Relaxed structures: Sc2CoAl8

In Sc2CoAl8, one Sc atom in 8 was replaced by Ti or Nb. All runs used one cell of 44 atoms, in which the atoms and the lattice relaxed.

Sc2CoAl8 (P4/mmm), relaxed in N12 (VASP):
{"group": "P4/mmm", "cell": {"a": 4.087, "c": 10.785}, "sites": [["Al", "2e", 0, 0.5, 0.5], ["Al", "2h", 0.5, 0.5, 0.3061], ["Al", "4i", 0, 0.5, 0.1184], ["Co", "1a", 0, 0, 0], ["Sc", "2g", 0, 0, 0.3088]]}

Sc2CoAl8 (P4/mmm), relaxed in r2SCAN+SOC (our DFT code):
{"group": "P4/mmm", "cell": {"a": 4.095, "c": 10.735}, "sites": [["Al", "2e", 0, 0.5, 0.5], ["Al", "2h", 0.5, 0.5, 0.3083], ["Al", "4i", 0, 0.5, 0.1203], ["Co", "1a", 0, 0, 0], ["Sc", "2g", 0, 0, 0.3088]]}

Sc2CoAl8 (P4/mmm), relaxed in HSE06 (our DFT code):
{"group": "P4/mmm", "cell": {"a": 4.091, "c": 10.757}, "sites": [["Al", "2e", 0, 0.5, 0.5], ["Al", "2h", 0.5, 0.5, 0.3075], ["Al", "4i", 0, 0.5, 0.1196], ["Co", "1a", 0, 0, 0], ["Sc", "2g", 0, 0, 0.3085]]}

Ti substituting for Sc in Sc2CoAl8 (P4/mmm), 1 in 8, relaxed in r2SCAN (our DFT code):
{"group": "I4mm", "cell": {"a": 8.165, "c": 21.401}, "sites": [["Al", "8c", 0.2473, 0.2473, 0.1542], ["Al", "8c", 0.2498, 0.2498, 0.3457], ["Al", "8d", 0, 0.2465, 0.2487], ["Al", "8d", 0, 0.2476, 0.0611], ["Al", "8d", 0, 0.2497, 0.7498], ["Al", "8d", 0, 0.2498, 0.4399], ["Al", "8d", 0, 0.2502, 0.5604], ["Al", "8d", 0, 0.2505, 0.9401], ["Co", "2a", 0, 0, 0.0002], ["Co", "2a", 0, 0, 0.5005], ["Co", "4b", 0, 0.5, 0.0008], ["Sc", "2a", 0, 0, 0.3457], ["Sc", "2a", 0, 0, 0.6544], ["Sc", "2a", 0, 0, 0.8451], ["Sc", "4b", 0, 0.5, 0.1546], ["Sc", "4b", 0, 0.5, 0.345], ["Ti", "2a", 0, 0, 0.1542]]}

Ti substituting for Sc in Sc2CoAl8 (P4/mmm), 1 in 8, relaxed in PBEsol (our DFT code):
{"group": "I4mm", "cell": {"a": 8.137, "c": 21.363}, "sites": [["Al", "8c", 0.2474, 0.2474, 0.1544], ["Al", "8c", 0.2498, 0.2498, 0.3455], ["Al", "8d", 0, 0.2467, 0.2487], ["Al", "8d", 0, 0.2478, 0.0613], ["Al", "8d", 0, 0.2498, 0.4397], ["Al", "8d", 0, 0.2498, 0.7498], ["Al", "8d", 0, 0.2502, 0.5606], ["Al", "8d", 0, 0.2504, 0.9398], ["Co", "2a", 0, 0, 0.0003], ["Co", "2a", 0, 0, 0.5005], ["Co", "4b", 0, 0.5, 0.0007], ["Sc", "2a", 0, 0, 0.3456], ["Sc", "2a", 0, 0, 0.6546], ["Sc", "2a", 0, 0, 0.845], ["Sc", "4b", 0, 0.5, 0.1547], ["Sc", "4b", 0, 0.5, 0.3449], ["Ti", "2a", 0, 0, 0.1543]]}

Ti substituting for Sc in Sc2CoAl8 (P4/mmm), 1 in 8, relaxed in N12 (VASP):
{"group": "I4mm", "cell": {"a": 8.147, "c": 21.464}, "sites": [["Al", "8c", 0.2465, 0.2465, 0.1535], ["Al", "8c", 0.2496, 0.2496, 0.3468], ["Al", "8d", 0, 0.2458, 0.2481], ["Al", "8d", 0, 0.2473, 0.0605], ["Al", "8d", 0, 0.2497, 0.4407], ["Al", "8d", 0, 0.2498, 0.7497], ["Al", "8d", 0, 0.2505, 0.5595], ["Al", "8d", 0, 0.2506, 0.9412], ["Co", "2a", 0, 0, 0.0002], ["Co", "2a", 0, 0, 0.5006], ["Co", "4b", 0, 0.5, 0.0009], ["Sc", "2a", 0, 0, 0.3456], ["Sc", "2a", 0, 0, 0.6545], ["Sc", "2a", 0, 0, 0.8449], ["Sc", "4b", 0, 0.5, 0.1547], ["Sc", "4b", 0, 0.5, 0.3449], ["Ti", "2a", 0, 0, 0.1529]]}

Ti substituting for Sc in Sc2CoAl8 (P4/mmm), 1 in 8, relaxed in r2SCAN+SOC (our DFT code):
{"group": "I4mm", "cell": {"a": 8.165, "c": 21.401}, "sites": [["Al", "8c", 0.2473, 0.2473, 0.1542], ["Al", "8c", 0.2498, 0.2498, 0.3457], ["Al", "8d", 0, 0.2465, 0.2487], ["Al", "8d", 0, 0.2476, 0.0611], ["Al", "8d", 0, 0.2497, 0.7498], ["Al", "8d", 0, 0.2498, 0.4399], ["Al", "8d", 0, 0.2502, 0.5604], ["Al", "8d", 0, 0.2505, 0.9401], ["Co", "2a", 0, 0, 0.0002], ["Co", "2a", 0, 0, 0.5005], ["Co", "4b", 0, 0.5, 0.0008], ["Sc", "2a", 0, 0, 0.3457], ["Sc", "2a", 0, 0, 0.6544], ["Sc", "2a", 0, 0, 0.8452], ["Sc", "4b", 0, 0.5, 0.1546], ["Sc", "4b", 0, 0.5, 0.345], ["Ti", "2a", 0, 0, 0.1542]]}

Ti substituting for Sc in Sc2CoAl8 (P4/mmm), 1 in 8, relaxed in HSE06 (our DFT code):
{"group": "I4mm", "cell": {"a": 8.155, "c": 21.44}, "sites": [["Al", "8c", 0.2471, 0.2471, 0.1538], ["Al", "8c", 0.2498, 0.2498, 0.3461], ["Al", "8d", 0, 0.2462, 0.2486], ["Al", "8d", 0, 0.2474, 0.0607], ["Al", "8d", 0, 0.2496, 0.7498], ["Al", "8d", 0, 0.2496, 0.4403], ["Al", "8d", 0, 0.2503, 0.56], ["Al", "8d", 0, 0.2505, 0.9405], ["Co", "2a", 0, 0, 0.0002], ["Co", "2a", 0, 0, 0.5006], ["Co", "4b", 0, 0.5, 0.0008], ["Sc", "2a", 0, 0, 0.3458], ["Sc", "2a", 0, 0, 0.6543], ["Sc", "2a", 0, 0, 0.8452], ["Sc", "4b", 0, 0.5, 0.1545], ["Sc", "4b", 0, 0.5, 0.3451], ["Ti", "2a", 0, 0, 0.154]]}

Nb substituting for Sc in Sc2CoAl8 (P4/mmm), 1 in 8, relaxed in r2SCAN (our DFT code):
{"group": "I4mm", "cell": {"a": 8.166, "c": 21.402}, "sites": [["Al", "8c", 0.2485, 0.2485, 0.1542], ["Al", "8c", 0.2499, 0.2499, 0.8458], ["Al", "8d", 0, 0.2475, 0.2491], ["Al", "8d", 0, 0.2488, 0.0606], ["Al", "8d", 0, 0.2493, 0.7499], ["Al", "8d", 0, 0.2495, 0.4399], ["Al", "8d", 0, 0.25, 0.5603], ["Al", "8d", 0, 0.25, 0.9399], ["Co", "2a", 0, 0, 0.001], ["Co", "2a", 0, 0, 0.5005], ["Co", "4b", 0, 0.5, 0.0006], ["Nb", "2a", 0, 0, 0.1546], ["Sc", "2a", 0, 0, 0.3455], ["Sc", "2a", 0, 0, 0.6545], ["Sc", "2a", 0, 0, 0.8448], ["Sc", "4b", 0, 0.5, 0.1547], ["Sc", "4b", 0, 0.5, 0.3451]]}

Nb substituting for Sc in Sc2CoAl8 (P4/mmm), 1 in 8, relaxed in PBEsol (our DFT code):
{"group": "I4mm", "cell": {"a": 8.137, "c": 21.364}, "sites": [["Al", "8c", 0.2486, 0.2486, 0.1543], ["Al", "8c", 0.2499, 0.2499, 0.8456], ["Al", "8d", 0, 0.2476, 0.2492], ["Al", "8d", 0, 0.2491, 0.0608], ["Al", "8d", 0, 0.2494, 0.7499], ["Al", "8d", 0, 0.2496, 0.4397], ["Al", "8d", 0, 0.25, 0.9396], ["Al", "8d", 0, 0.2501, 0.5606], ["Co", "2a", 0, 0, 0.0011], ["Co", "2a", 0, 0, 0.5005], ["Co", "4b", 0, 0.5, 0.0005], ["Nb", "2a", 0, 0, 0.1547], ["Sc", "2a", 0, 0, 0.3453], ["Sc", "2a", 0, 0, 0.6546], ["Sc", "2a", 0, 0, 0.8446], ["Sc", "4b", 0, 0.5, 0.1549], ["Sc", "4b", 0, 0.5, 0.3449]]}

Nb substituting for Sc in Sc2CoAl8 (P4/mmm), 1 in 8, relaxed in N12 (VASP):
{"group": "I4mm", "cell": {"a": 8.144, "c": 21.434}, "sites": [["Al", "8c", 0.2471, 0.2471, 0.1534], ["Al", "8c", 0.2498, 0.2498, 0.3469], ["Al", "8d", 0, 0.2461, 0.2482], ["Al", "8d", 0, 0.2482, 0.0605], ["Al", "8d", 0, 0.2496, 0.7497], ["Al", "8d", 0, 0.2496, 0.4407], ["Al", "8d", 0, 0.2503, 0.9411], ["Al", "8d", 0, 0.2504, 0.5595], ["Co", "2a", 0, 0, 0.0008], ["Co", "2a", 0, 0, 0.5007], ["Co", "4b", 0, 0.5, 0.001], ["Nb", "2a", 0, 0, 0.1531], ["Sc", "2a", 0, 0, 0.3453], ["Sc", "2a", 0, 0, 0.6546], ["Sc", "2a", 0, 0, 0.8445], ["Sc", "4b", 0, 0.5, 0.155], ["Sc", "4b", 0, 0.5, 0.3448]]}

Nb substituting for Sc in Sc2CoAl8 (P4/mmm), 1 in 8, relaxed in r2SCAN+SOC (our DFT code):
{"group": "I4mm", "cell": {"a": 8.166, "c": 21.403}, "sites": [["Al", "8c", 0.2485, 0.2485, 0.1542], ["Al", "8c", 0.2499, 0.2499, 0.8458], ["Al", "8d", 0, 0.2475, 0.2491], ["Al", "8d", 0, 0.2488, 0.0606], ["Al", "8d", 0, 0.2493, 0.7499], ["Al", "8d", 0, 0.2495, 0.4399], ["Al", "8d", 0, 0.25, 0.5603], ["Al", "8d", 0, 0.25, 0.9399], ["Co", "2a", 0, 0, 0.001], ["Co", "2a", 0, 0, 0.5005], ["Co", "4b", 0, 0.5, 0.0006], ["Nb", "2a", 0, 0, 0.1546], ["Sc", "2a", 0, 0, 0.3455], ["Sc", "2a", 0, 0, 0.6545], ["Sc", "2a", 0, 0, 0.8448], ["Sc", "4b", 0, 0.5, 0.1547], ["Sc", "4b", 0, 0.5, 0.3451]]}

Nb substituting for Sc in Sc2CoAl8 (P4/mmm), 1 in 8, relaxed in HSE06 (our DFT code):
{"group": "I4mm", "cell": {"a": 8.157, "c": 21.431}, "sites": [["Al", "8c", 0.2484, 0.2484, 0.1538], ["Al", "8c", 0.2499, 0.2499, 0.8462], ["Al", "8d", 0, 0.2471, 0.249], ["Al", "8d", 0, 0.2488, 0.0602], ["Al", "8d", 0, 0.2492, 0.7499], ["Al", "8d", 0, 0.2493, 0.4403], ["Al", "8d", 0, 0.2501, 0.56], ["Al", "8d", 0, 0.2501, 0.9402], ["Co", "2a", 0, 0, 0.0013], ["Co", "2a", 0, 0, 0.5006], ["Co", "4b", 0, 0.5, 0.0006], ["Nb", "2a", 0, 0, 0.1542], ["Sc", "2a", 0, 0, 0.3456], ["Sc", "2a", 0, 0, 0.6544], ["Sc", "2a", 0, 0, 0.8449], ["Sc", "4b", 0, 0.5, 0.1547], ["Sc", "4b", 0, 0.5, 0.3452]]}
